Crystal record: LiMg3W2Pd18 (I4mm)

LiMg3W2Pd18 was built from Mg2WPd9 (P4/mmm) by replacing 25% of the Mg by Li in an ordered pattern.

Method
r2SCAN: meta-GGA DFT (our DFT code), gave the structure
HSE06: hybrid DFT (our DFT code), relaxed for itself
MACE-MPA-0: machine-learned potential, relaxed for itself
HISS: hybrid DFT (our DFT code), relaxed for itself

Computing times, on virtual CPUs of a shared AMD EPYC server
Method | k-points | One run
r2SCAN (our DFT code) | 6×6×6 | 3.1 min on 2 CPUs
r2SCAN (VASP) | 6×6×6 | not given
TASK (VASP) | 6×6×6 | not given
HSE06 (our DFT code) | 6×6×6 | 2.3 min on 16 CPUs
HISS (our DFT code) | 6×6×6 | 2.5 min on 16 CPUs
MACE-MPA-0 | n/a | under 1 s on 1 CPU
One run is the wall time to compute the 24-atom cell from scratch, at fixed geometry with those k-points, plus any analysis of its bands, orbitals and charges, which differs between methods.

HSE06 tends to make a metal's bands too wide and its moments too large, so a GGA is often nearer to measurement. HISS tends to make a metal's bands too wide and its moments too large, so a GGA is often nearer to measurement. HISS is a doubly range-separated hybrid on PBE, with exact exchange only at middle range. The density of states is a broadened average over interpolated bands, and can be 20% or more from the value at the Fermi level itself.

Structure
The crystal is tetragonal, I4mm (No. 107), with a = 5.518 Å, c = 23.600 Å. Its sites are Li 2a (0, 0, 0.1689); Mg 2a (0, 0, 0.6685), 2a (0, 0, 0.3314), 2a (0, 0, 0.8302); Pd 4b (0, 1/2, 0.0004), 8c (0.249, 0.249, 0.2490), 4b (0, 1/2, 0.1642), 4b (0, 1/2, 0.3354), 8c (0.250, 0.250, 0.0799), 8c (0.250, 0.250, 0.4210); W 2a (0, 0, 0.0004), 2a (0, 0, 0.5009).

Properties
Property | Method and value
Formation energy (eV/atom) | r2SCAN gives −0.308, HSE06 gives −0.410, MACE-MPA-0 gives −0.335
Volume per atom (Å³) | r2SCAN gives 14.97, HSE06 gives 15.03, MACE-MPA-0 gives 15.50, HISS gives 15.00
Bulk modulus (GPa) | MACE-MPA-0 gives 137
Density of states within 0.4 eV of E_F (states/eV per atom) | r2SCAN gives 0.68, HSE06 gives 0.43, HISS gives 0.35

It has no band gap in r2SCAN, and the states at the Fermi level are mainly Pd d. It has none in HSE06 or HISS either.

Stability
At 0 K, MACE-MPA-0 finds no imaginary vibration at the zone centre.